Relaxed structures: AgAs2

In AgAs2, one Ag atom in 8 was replaced by Cu, Cd or Au. All runs used one cell of 24 atoms, in which the atoms and the lattice relaxed.

AgAs2 (P21/c), relaxed in r2SCAN:
{"group": "P2_1/c", "cell": {"a": 6.417, "b": 5.492, "c": 8.442, "beta": 112.75}, "sites": [["Ag", "4e", 0.1515, 0.5234, 0.917], ["As", "4e", 0.2544, 0.2282, 0.1998], ["As", "4e", 0.4022, 0.6073, 0.5801]]}

AgAs2 (P21/c), relaxed in r2SCAN+SOC:
{"group": "P2_1/c", "cell": {"a": 6.417, "b": 5.492, "c": 8.438, "beta": 112.77}, "sites": [["Ag", "4e", 0.1514, 0.5234, 0.917], ["As", "4e", 0.2543, 0.2281, 0.1999], ["As", "4e", 0.4021, 0.6074, 0.58]]}

AgAs2 (P21/c), relaxed in HSE06:
{"group": "P2_1/c", "cell": {"a": 6.451, "b": 5.491, "c": 8.446, "beta": 112.56}, "sites": [["Ag", "4e", 0.1542, 0.5251, 0.9177], ["As", "4e", 0.2575, 0.2298, 0.2005], ["As", "4e", 0.4037, 0.6044, 0.5813]]}

Cu substituting for Ag in AgAs2 (P21/c), 1 in 8, relaxed in r2SCAN:
24
Lattice="6.4028 5.4733 -0.0062 -6.3604 5.4231 -0.0067 -3.2445 -0.0222 7.743" pbc="T T T"
Ag -1.2 2.572 0.592
As -4.04 4.821 0.592
As 2.284 4.785 0.576
Ag -1.215 8.051 0.653
As -5.348 6.721 1.458
As 0.983 6.668 1.495
As -2.579 3.922 2.31
As -2.585 9.41 2.338
Ag -0.374 5.315 3.188
Ag -6.714 5.353 3.188
As -3.924 7.562 3.246
As 2.477 7.556 3.213
As -5.652 3.304 4.492
As 0.653 3.31 4.5
Ag -2.833 5.555 4.487
Ag 3.615 5.599 4.539
As -0.626 6.94 5.378
As -0.747 1.574 5.567
As -4.11 4.149 6.203
As 2.177 4.212 6.169
As -5.506 5.99 7.135
As 0.81 6.006 7.111
Ag -2.006 8.282 7.066
Cu -1.967 2.834 7.265

Cu substituting for Ag in AgAs2 (P21/c), 1 in 8, relaxed in PBEsol:
24
Lattice="6.3343 5.4273 -0.0188 -6.2839 5.3677 0.0181 -3.2303 -0.0159 7.6659" pbc="T T T"
Ag -1.2 2.526 0.615
As -3.994 4.747 0.587
As 2.251 4.72 0.559
Ag -1.197 7.985 0.663
As -5.295 6.659 1.447
As 0.958 6.618 1.466
As -2.518 3.887 2.317
As -2.517 9.333 2.35
Ag -0.376 5.288 3.149
Ag -6.646 5.345 3.184
As -3.866 7.473 3.246
As 2.453 7.474 3.203
As -5.604 3.31 4.448
As 0.622 3.298 4.429
Ag -2.802 5.49 4.46
Ag 3.561 5.538 4.492
As -0.657 6.883 5.301
As -0.782 1.556 5.497
As 2.156 4.17 6.11
As -4.037 4.098 6.169
As 0.784 5.973 7.043
Ag -1.999 8.201 6.994
As -5.442 5.952 7.096
Cu -2.014 2.824 7.156

Cu substituting for Ag in AgAs2 (P21/c), 1 in 8, relaxed in r2SCAN+SOC:
24
Lattice="6.4023 5.471 -0.0058 -6.3614 5.4225 -0.0069 -3.2442 -0.0217 7.7411" pbc="T T T"
Ag -1.199 2.571 0.591
As -4.04 4.82 0.591
As 2.284 4.783 0.577
Ag -1.216 8.05 0.653
As -5.349 6.719 1.458
As 0.981 6.665 1.495
As -2.578 3.921 2.309
As -2.586 9.407 2.339
Ag -0.376 5.313 3.189
Ag -6.716 5.351 3.186
As -3.925 7.559 3.245
As 2.476 7.554 3.213
As -5.652 3.306 4.491
As 0.654 3.31 4.499
Ag -2.833 5.553 4.486
Ag 3.615 5.598 4.537
As -0.627 6.939 5.376
As -0.747 1.575 5.565
As -4.112 4.15 6.202
As 2.179 4.211 6.168
As -5.508 5.992 7.133
As 0.809 6.005 7.109
Ag -2.008 8.278 7.065
Cu -1.966 2.833 7.264

Cu substituting for Ag in AgAs2 (P21/c), 1 in 8, relaxed in HSE06:
24
Lattice="6.4337 5.4657 0.0096 -6.4132 5.4412 -0.0332 -3.2401 -0.0234 7.7475" pbc="T T T"
Ag -1.2 2.588 0.576
As 2.305 4.816 0.592
As -4.08 4.853 0.586
Ag -1.257 8.046 0.632
As -5.383 6.734 1.465
As 0.993 6.678 1.503
As -2.617 3.944 2.289
As -2.628 9.437 2.311
Ag -0.362 5.297 3.198
Ag -6.757 5.36 3.199
As -3.949 7.593 3.222
As 2.477 7.58 3.209
As -5.694 3.294 4.482
As 0.683 3.293 4.517
Ag -2.865 5.57 4.478
Ag 3.597 5.613 4.544
As -0.607 6.922 5.392
As -0.699 1.544 5.547
As -4.178 4.16 6.184
As 2.188 4.198 6.188
As -5.548 5.988 7.105
As 0.834 5.998 7.117
Ag -1.999 8.29 7.071
Cu -1.888 2.806 7.282

Cd substituting for Ag in AgAs2 (P21/c), 1 in 8, relaxed in r2SCAN:
24
Lattice="6.4736 5.4957 0.0268 -6.4975 5.5245 0.0122 -3.2896 0.035 7.8133" pbc="T T T"
Ag -1.304 2.625 0.633
As -4.14 4.916 0.639
As 2.382 4.947 0.681
Ag -1.247 8.197 0.679
As -5.483 6.759 1.623
As 0.963 6.765 1.573
As -2.644 4.003 2.358
As -2.643 9.508 2.409
Ag -6.914 5.372 3.254
Ag -0.41 5.39 3.271
As 2.453 7.667 3.308
As -3.992 7.671 3.361
As -5.811 3.358 4.505
As 0.734 3.387 4.539
Ag -2.88 5.597 4.57
Ag 3.583 5.651 4.56
As -0.62 1.516 5.457
As -0.697 7.026 5.481
As -4.36 4.319 6.253
As 2.207 4.301 6.279
Cd -2.073 2.937 7.164
As 0.835 6.142 7.186
Ag -2.045 8.42 7.191
As -5.656 6.188 7.256

Cd substituting for Ag in AgAs2 (P21/c), 1 in 8, relaxed in PBEsol:
24
Lattice="6.4032 5.4446 0.01 -6.4175 5.462 0.0378 -3.2768 0.0383 7.7316" pbc="T T T"
Ag -1.242 2.61 0.648
As -4.104 4.844 0.627
As 2.352 4.896 0.663
Ag -1.225 8.124 0.69
As -5.454 6.691 1.616
As 0.924 6.715 1.553
As -2.585 3.964 2.351
As -2.589 9.406 2.416
Ag -6.846 5.315 3.229
Ag -0.424 5.349 3.23
As 2.437 7.573 3.292
As -3.943 7.557 3.361
As -5.771 3.334 4.458
As 0.703 3.377 4.459
Ag -2.853 5.51 4.546
Ag 3.54 5.581 4.512
As -0.655 1.489 5.356
As -0.736 6.947 5.418
As -4.324 4.275 6.217
As 2.185 4.256 6.216
Cd -2.047 2.918 7.055
As 0.824 6.116 7.125
Ag -2.049 8.338 7.108
As -5.61 6.154 7.208

Cd substituting for Ag in AgAs2 (P21/c), 1 in 8, relaxed in r2SCAN+SOC:
24
Lattice="6.4725 5.4931 0.0267 -6.4964 5.5219 0.0115 -3.2887 0.0344 7.8116" pbc="T T T"
Ag -1.301 2.624 0.63
As -4.137 4.912 0.638
As 2.383 4.943 0.681
Ag -1.247 8.193 0.678
As -5.483 6.753 1.621
As 0.962 6.762 1.572
As -2.641 4 2.358
As -2.641 9.502 2.408
Ag -6.913 5.368 3.253
Ag -0.41 5.389 3.27
As 2.453 7.662 3.308
As -3.992 7.665 3.359
As -5.81 3.357 4.503
As 0.732 3.386 4.537
Ag -2.879 5.594 4.567
Ag 3.583 5.647 4.558
As -0.622 1.514 5.456
As -0.699 7.024 5.481
As -4.357 4.317 6.251
As 2.207 4.299 6.277
Cd -2.072 2.935 7.163
As 0.834 6.14 7.185
Ag -2.045 8.419 7.19
As -5.655 6.186 7.254

Cd substituting for Ag in AgAs2 (P21/c), 1 in 8, relaxed in HSE06:
24
Lattice="6.4906 5.4908 0.0309 -6.544 5.5544 -0.0102 -3.2898 0.0309 7.8074" pbc="T T T"
Ag -1.353 2.625 0.612
As -4.153 4.957 0.637
As 2.362 4.961 0.678
Ag -1.289 8.228 0.662
As -5.503 6.784 1.603
As 0.961 6.787 1.566
As -2.675 4.033 2.343
As -2.706 9.561 2.374
Ag -6.935 5.373 3.245
Ag -0.401 5.38 3.267
As -4.027 7.72 3.322
As 2.445 7.696 3.287
As 0.737 3.362 4.547
Ag -2.919 5.644 4.548
Ag 3.572 5.675 4.547
As 0.656 8.841 4.534
As -0.585 1.489 5.474
As -0.694 7.018 5.478
As -4.378 4.314 6.233
As 2.202 4.291 6.265
Cd -2.067 2.921 7.164
As 0.824 6.114 7.164
As -5.664 6.185 7.232
Ag -2.039 8.447 7.185

Au substituting for Ag in AgAs2 (P21/c), 1 in 8, relaxed in r2SCAN:
24
Lattice="6.3925 5.479 -0.0031 -6.4105 5.5 -0.0204 -3.2444 -0.011 7.7894" pbc="T T T"
Ag -1.197 2.653 0.615
As -4.096 4.901 0.611
As 2.286 4.892 0.612
Ag -1.264 8.129 0.63
As -5.444 6.745 1.541
As 0.935 6.742 1.539
As -2.61 3.992 2.316
As -2.65 9.489 2.319
Ag -6.798 5.291 3.191
Ag -0.39 5.342 3.24
As 2.44 7.633 3.244
As -3.967 7.639 3.263
As -5.705 3.333 4.528
As 0.671 3.326 4.526
Ag -2.871 5.62 4.511
Ag 3.526 5.614 4.521
As -0.653 6.968 5.444
As -0.679 1.483 5.475
As -4.195 4.241 6.227
As 2.168 4.229 6.229
Ag -2.029 8.349 7.124
Au -1.889 2.863 7.167
As -5.568 6.073 7.155
As 0.831 6.07 7.163

Au substituting for Ag in AgAs2 (P21/c), 1 in 8, relaxed in PBEsol:
24
Lattice="6.3248 5.4267 -0.0243 -6.3415 5.4462 -0.0036 -3.2328 -0.0147 7.7108" pbc="T T T"
Ag -1.208 2.626 0.635
As -4.057 4.83 0.596
As 2.25 4.82 0.573
Ag -1.241 8.065 0.631
As -5.416 6.679 1.516
As 0.899 6.68 1.498
As -2.565 3.962 2.32
As -2.601 9.404 2.309
Ag -6.736 5.258 3.175
Ag -0.397 5.3 3.193
As -3.925 7.549 3.245
As 2.415 7.536 3.214
As -5.658 3.322 4.478
As 0.644 3.314 4.457
Ag -2.847 5.571 4.475
Ag 3.482 5.551 4.467
As -0.698 1.454 5.396
As -0.682 6.896 5.363
As -4.123 4.191 6.18
As 2.16 4.181 6.165
Ag -2.029 8.252 7.038
Au -1.957 2.802 7.071
As -5.511 6.03 7.109
As 0.809 6.027 7.093

Au substituting for Ag in AgAs2 (P21/c), 1 in 8, relaxed in r2SCAN+SOC:
24
Lattice="6.3951 5.477 -0.0027 -6.4098 5.4941 -0.0207 -3.2444 -0.012 7.7835" pbc="T T T"
Ag -1.203 2.649 0.615
As -4.09 4.892 0.608
As 2.288 4.882 0.607
Ag -1.262 8.122 0.629
As -5.437 6.741 1.532
As 0.937 6.733 1.534
As -2.61 3.985 2.317
As -2.646 9.481 2.319
Ag -6.798 5.295 3.187
Ag -0.389 5.337 3.235
As 2.441 7.623 3.24
As -3.965 7.634 3.26
As -5.702 3.332 4.522
As 0.671 3.325 4.524
Ag -2.868 5.619 4.505
Ag 3.534 5.612 4.521
As -0.651 6.966 5.437
As -0.685 1.49 5.481
As -4.185 4.235 6.219
As 2.17 4.228 6.224
As -5.564 6.065 7.149
Ag -2.029 8.342 7.117
Au -1.897 2.854 7.182
As 0.83 6.067 7.157

Au substituting for Ag in AgAs2 (P21/c), 1 in 8, relaxed in HSE06:
24
Lattice="6.4314 5.477 0.0149 -6.4471 5.4951 -0.0379 -3.2419 -0.0114 7.7895" pbc="T T T"
Ag -1.219 2.641 0.604
As -4.11 4.911 0.608
As 2.311 4.902 0.623
Ag -1.286 8.106 0.619
As -5.445 6.75 1.532
As 0.967 6.741 1.543
As -2.637 3.996 2.307
As -2.669 9.496 2.307
Ag -6.822 5.298 3.189
Ag -0.371 5.331 3.246
As 2.457 7.642 3.243
As -3.979 7.656 3.246
As -5.724 3.318 4.52
As 0.694 3.312 4.543
Ag -2.892 5.625 4.502
Ag 3.541 5.624 4.537
As -0.624 6.957 5.45
As -0.648 1.481 5.487
As -4.221 4.224 6.212
As 2.18 4.219 6.239
As -5.584 6.049 7.133
Ag -2.006 8.354 7.132
Au -1.853 2.84 7.214
As 0.85 6.054 7.162
